Relaxed structures: NbGeAs

In NbGeAs, every Nb atom was replaced by Ti, Mo or Hf. Each began in the structure of NbGeAs, and the atoms and the lattice relaxed within its symmetry.

NbGeAs (P4/nmm), relaxed in PBEsol (our DFT code):
{"group": "P4/nmm", "origin": 2, "cell": {"a": 3.553, "c": 7.909}, "sites": [["As", "2c", 0.25, 0.25, 0.3917], ["Ge", "2a", 0.25, 0.75, 0], ["Nb", "2c", 0.25, 0.25, 0.7389]]}

NbGeAs (P4/nmm), relaxed in rSCAN (VASP):
{"group": "P4/nmm", "origin": 2, "cell": {"a": 3.581, "c": 7.939}, "sites": [["As", "2c", 0.25, 0.25, 0.3904], ["Ge", "2a", 0.25, 0.75, 0], ["Nb", "2c", 0.25, 0.25, 0.7384]]}

NbGeAs (P4/nmm), relaxed in MS0 (VASP):
{"group": "P4/nmm", "origin": 2, "cell": {"a": 3.553, "c": 7.91}, "sites": [["As", "2c", 0.25, 0.25, 0.3926], ["Ge", "2a", 0.25, 0.75, 0], ["Nb", "2c", 0.25, 0.25, 0.7392]]}

TiGeAs (P4/nmm), relaxed in PBEsol (our DFT code):
{"group": "P4/nmm", "origin": 2, "cell": {"a": 3.521, "c": 7.831}, "sites": [["As", "2c", 0.25, 0.25, 0.3849], ["Ge", "2a", 0.25, 0.75, 0], ["Ti", "2c", 0.25, 0.25, 0.7332]]}

TiGeAs (P4/nmm), relaxed in rSCAN (VASP):
{"group": "P4/nmm", "origin": 2, "cell": {"a": 3.544, "c": 7.914}, "sites": [["As", "2c", 0.25, 0.25, 0.383], ["Ge", "2a", 0.25, 0.75, 0], ["Ti", "2c", 0.25, 0.25, 0.7319]]}

TiGeAs (P4/nmm), relaxed in MS0 (VASP):
{"group": "P4/nmm", "origin": 2, "cell": {"a": 3.53, "c": 7.859}, "sites": [["As", "2c", 0.25, 0.25, 0.3846], ["Ge", "2a", 0.25, 0.75, 0], ["Ti", "2c", 0.25, 0.25, 0.732]]}

MoGeAs (P4/nmm), unstable to distortion according to a learned potential, relaxed in PBEsol (our DFT code):
{"group": "P4/nmm", "origin": 2, "cell": {"a": 3.531, "c": 7.664}, "sites": [["As", "2c", 0.25, 0.25, 0.3888], ["Ge", "2a", 0.25, 0.75, 0], ["Mo", "2c", 0.25, 0.25, 0.7454]]}

MoGeAs (P4/nmm), unstable to distortion according to a learned potential, relaxed in rSCAN (VASP):
{"group": "P4/nmm", "origin": 2, "cell": {"a": 3.555, "c": 7.704}, "sites": [["As", "2c", 0.25, 0.25, 0.3879], ["Ge", "2a", 0.25, 0.75, 0], ["Mo", "2c", 0.25, 0.25, 0.7461]]}

MoGeAs (P4/nmm), unstable to distortion according to a learned potential, relaxed in MS0 (VASP):
{"group": "P4/nmm", "origin": 2, "cell": {"a": 3.515, "c": 7.721}, "sites": [["As", "2c", 0.25, 0.25, 0.3905], ["Ge", "2a", 0.25, 0.75, 0], ["Mo", "2c", 0.25, 0.25, 0.7469]]}

HfGeAs (P4/nmm), relaxed in PBEsol (our DFT code):
{"group": "P4/nmm", "origin": 2, "cell": {"a": 3.633, "c": 8.195}, "sites": [["As", "2c", 0.25, 0.25, 0.3836], ["Ge", "2a", 0.25, 0.75, 0], ["Hf", "2c", 0.25, 0.25, 0.7305]]}

HfGeAs (P4/nmm), relaxed in rSCAN (VASP):
{"group": "P4/nmm", "origin": 2, "cell": {"a": 3.653, "c": 8.261}, "sites": [["As", "2c", 0.25, 0.25, 0.3822], ["Ge", "2a", 0.25, 0.75, 0], ["Hf", "2c", 0.25, 0.25, 0.7297]]}

HfGeAs (P4/nmm), relaxed in MS0 (VASP):
{"group": "P4/nmm", "origin": 2, "cell": {"a": 3.631, "c": 8.225}, "sites": [["As", "2c", 0.25, 0.25, 0.3847], ["Ge", "2a", 0.25, 0.75, 0], ["Hf", "2c", 0.25, 0.25, 0.7307]]}

MoGeAs (P4/nmm), held on the lattice of NbGeAs, relaxed in r2SCAN (our DFT code):
{"group": "P4/nmm", "origin": 2, "cell": {"a": 3.586, "c": 7.945}, "sites": [["As", "2c", 0.25, 0.25, 0.3867], ["Ge", "2a", 0.25, 0.75, 0], ["Mo", "2c", 0.25, 0.25, 0.7494]]}

MoGeAs (P4/nmm), held on the lattice of NbGeAs, relaxed in PBEsol (our DFT code):
{"group": "P4/nmm", "origin": 2, "cell": {"a": 3.553, "c": 7.909}, "sites": [["As", "2c", 0.25, 0.25, 0.3886], ["Ge", "2a", 0.25, 0.75, 0], ["Mo", "2c", 0.25, 0.25, 0.7479]]}

MoGeAs (P4/nmm), held on the lattice of NbGeAs, relaxed in rSCAN (VASP):
{"group": "P4/nmm", "origin": 2, "cell": {"a": 3.581, "c": 7.939}, "sites": [["As", "2c", 0.25, 0.25, 0.3868], ["Ge", "2a", 0.25, 0.75, 0], ["Mo", "2c", 0.25, 0.25, 0.7492]]}

MoGeAs (P4/nmm), held on the lattice of NbGeAs, relaxed in MS0 (VASP):
{"group": "P4/nmm", "origin": 2, "cell": {"a": 3.553, "c": 7.91}, "sites": [["As", "2c", 0.25, 0.25, 0.3898], ["Ge", "2a", 0.25, 0.75, 0], ["Mo", "2c", 0.25, 0.25, 0.7489]]}
